Relaxed structures: Sc3CoAl3Sn2

Films of Sc3CoAl3Sn2 with (10-10) faces were cut to different thicknesses. Each has the bulk's composition, and bare surfaces. Indices refer to the conventional cell of the ordered crystal (P-62m). The in-plane lattice was held at the bulk's, and all atoms relaxed.

Sc3CoAl3Sn2 (P-62m), relaxed in PBEsol:
{"group": "P-62m", "cell": {"a": 6.921, "c": 4.025}, "sites": [["Al", "3g", 0, 0.2221, 0.5], ["Co", "1a", 0, 0, 0], ["Sc", "3f", 0, 0.62, 0], ["Sn", "2d", "1/3", "2/3", 0.5]]}

Sc3CoAl3Sn2 (P-62m), relaxed in r2SCAN+rVV10:
{"group": "P-62m", "cell": {"a": 6.941, "c": 4.054}, "sites": [["Al", "3g", 0, 0.2212, 0.5], ["Co", "1a", 0, 0, 0], ["Sc", "3f", 0, 0.621, 0], ["Sn", "2d", "1/3", "2/3", 0.5]]}

The (10-10) surface of Sc3CoAl3Sn2 (P-62m), 6.0 Å film, relaxed in r2SCAN:
9
Lattice="6.9616 0 0 0 4.065 0 0 0 17.5551" pbc="T T F"
Sn 6.96 2.033 6.514
Sc 4.792 0 6.619
Al 2.684 2.033 7.485
Sc 0.737 0 8.778
Co 3.535 0 8.778
Al 5.145 2.033 8.778
Al 2.684 2.033 10.07
Sc 4.792 0 10.936
Sn 6.96 2.033 11.041

The (10-10) surface of Sc3CoAl3Sn2 (P-62m), 6.0 Å film, relaxed in PBEsol:
9
Lattice="6.9212 0 0 0 4.0245 0 0 0 17.5551" pbc="T T F"
Sn 6.919 2.012 6.52
Sc 4.754 0 6.626
Al 2.668 2.012 7.483
Sc 0.736 0 8.778
Co 3.519 0 8.778
Al 5.131 2.012 8.778
Al 2.668 2.012 10.073
Sc 4.754 0 10.929
Sn 6.919 2.012 11.035

The (10-10) surface of Sc3CoAl3Sn2 (P-62m), 6.0 Å film, relaxed in r2SCAN+rVV10:
9
Lattice="6.9409 0 0 0 4.0539 0 0 0 17.5551" pbc="T T F"
Sn 0.002 2.027 6.518
Sc 4.774 0 6.615
Al 2.676 2.027 7.485
Sc 0.731 0 8.778
Co 3.527 0 8.778
Al 5.131 2.027 8.778
Al 2.676 2.027 10.07
Sc 4.774 0 10.94
Sn 0.002 2.027 11.037

The (10-10) surface of Sc3CoAl3Sn2 (P-62m), 12.0 Å film, relaxed in r2SCAN:
18
Lattice="6.9616 0 0 0 4.065 0 0 0 23.5491" pbc="T T F"
Sc 4.773 0 6.637
Sn 6.942 2.033 6.561
Al 2.698 2.033 7.45
Sc 0.804 0 8.7
Co 3.494 0 8.828
Al 5.066 2.033 8.75
Al 2.72 2.033 10.081
Sn 0.013 2.033 10.777
Sc 4.817 0 11.074
Sc 1.336 0 12.476
Sn 3.494 2.033 12.773
Al 6.201 2.033 13.468
Co 0.013 0 14.721
Sc 4.285 0 14.849
Al 1.585 2.033 14.799
Al 6.179 2.033 16.099
Sc 1.292 0 16.912
Sn 3.461 2.033 16.988

The (10-10) surface of Sc3CoAl3Sn2 (P-62m), 12.0 Å film, relaxed in PBEsol:
18
Lattice="6.9212 0 0 0 4.0245 0 0 0 23.5491" pbc="T T F"
Sn 6.899 2.012 6.576
Sc 4.733 0 6.661
Al 2.675 2.012 7.466
Sc 0.79 0 8.723
Co 3.479 0 8.838
Al 5.049 2.012 8.766
Al 2.703 2.012 10.099
Sn 0.017 2.012 10.782
Sc 4.801 0 11.086
Sc 1.34 0 12.463
Sn 3.478 2.012 12.767
Al 6.164 2.012 13.45
Co 0.018 0 14.711
Sc 4.25 0 14.827
Al 1.589 2.012 14.784
Al 6.135 2.012 16.083
Sc 1.272 0 16.889
Sn 3.438 2.012 16.973

The (10-10) surface of Sc3CoAl3Sn2 (P-62m), 12.0 Å film, relaxed in r2SCAN+rVV10:
18
Lattice="6.9409 0 0 0 4.0539 0 0 0 23.5491" pbc="T T F"
Sc 4.755 0 6.638
Sn 6.923 2.027 6.567
Al 2.687 2.027 7.457
Sc 0.796 0 8.708
Co 3.485 0 8.836
Al 5.054 2.027 8.756
Al 2.713 2.027 10.087
Sn 0.014 2.027 10.777
Sc 4.808 0 11.082
Sc 1.338 0 12.467
Sn 3.485 2.027 12.772
Al 6.183 2.027 13.462
Co 0.014 0 14.713
Sc 4.266 0 14.841
Al 1.583 2.027 14.793
Al 6.158 2.027 16.092
Sc 1.284 0 16.911
Sn 3.452 2.027 16.982

The (10-10) surface of Sc3CoAl3Sn2 (P-62m), 18.0 Å film, relaxed in r2SCAN:
27
Lattice="6.9616 0 0 0 4.065 0 0 0 29.5431" pbc="T T F"
Sn 6.924 2.033 6.519
Sc 4.746 0 6.614
Al 2.683 2.033 7.413
Sc 0.796 0 8.68
Al 5.056 2.033 8.721
Co 3.483 0 8.821
Al 2.708 2.033 10.047
Sn 0.002 2.033 10.756
Sc 4.796 0 11.025
Sc 1.349 0 12.453
Sn 3.505 2.033 12.769
Al 6.227 2.033 13.436
Co 0.034 0 14.772
Sc 4.358 0 14.772
Al 1.561 2.033 14.772
Al 6.227 2.033 16.107
Sn 3.505 2.033 16.774
Sc 1.349 0 17.09
Sc 4.796 0 18.518
Sn 0.002 2.033 18.788
Al 2.708 2.033 19.496
Co 3.483 0 20.722
Al 5.056 2.033 20.822
Sc 0.796 0 20.863
Al 2.683 2.033 22.13
Sc 4.746 0 22.929
Sn 6.924 2.033 23.024

The (10-10) surface of Sc3CoAl3Sn2 (P-62m), 18.0 Å film, relaxed in PBEsol:
27
Lattice="6.9212 0 0 0 4.0245 0 0 0 29.5431" pbc="T T F"
Sn 6.883 2.012 6.554
Sc 4.711 0 6.656
Al 2.66 2.012 7.451
Sc 0.782 0 8.722
Co 3.471 0 8.846
Al 5.042 2.012 8.755
Al 2.692 2.012 10.085
Sn 0.007 2.012 10.777
Sc 4.78 0 11.062
Sc 1.345 0 12.463
Sn 3.482 2.012 12.778
Al 6.182 2.012 13.436
Co 0.03 0 14.772
Sc 4.314 0 14.772
Al 1.558 2.012 14.772
Al 6.182 2.012 16.107
Sn 3.482 2.012 16.765
Sc 1.345 0 17.08
Sc 4.78 0 18.481
Sn 0.007 2.012 18.766
Al 2.692 2.012 19.458
Co 3.471 0 20.697
Sc 0.782 0 20.821
Al 5.042 2.012 20.788
Al 2.66 2.012 22.092
Sc 4.711 0 22.887
Sn 6.883 2.012 22.989

The (10-10) surface of Sc3CoAl3Sn2 (P-62m), 18.0 Å film, relaxed in r2SCAN+rVV10:
27
Lattice="6.9409 0 0 0 4.0539 0 0 0 29.5431" pbc="T T F"
Sn 6.905 2.027 6.538
Sc 4.729 0 6.625
Al 2.672 2.027 7.431
Sc 0.787 0 8.697
Al 5.043 2.027 8.737
Co 3.474 0 8.837
Al 2.7 2.027 10.063
Sn 0.003 2.027 10.766
Sc 4.787 0 11.042
Sc 1.349 0 12.455
Sn 3.495 2.027 12.774
Al 6.207 2.027 13.438
Co 0.033 0 14.772
Sc 4.337 0 14.772
Al 1.56 2.027 14.772
Al 6.207 2.027 16.105
Sn 3.495 2.027 16.769
Sc 1.349 0 17.088
Sc 4.787 0 18.501
Sn 0.003 2.027 18.777
Al 2.7 2.027 19.48
Co 3.474 0 20.706
Sc 0.787 0 20.846
Al 5.043 2.027 20.806
Al 2.672 2.027 22.113
Sc 4.729 0 22.918
Sn 6.905 2.027 23.006
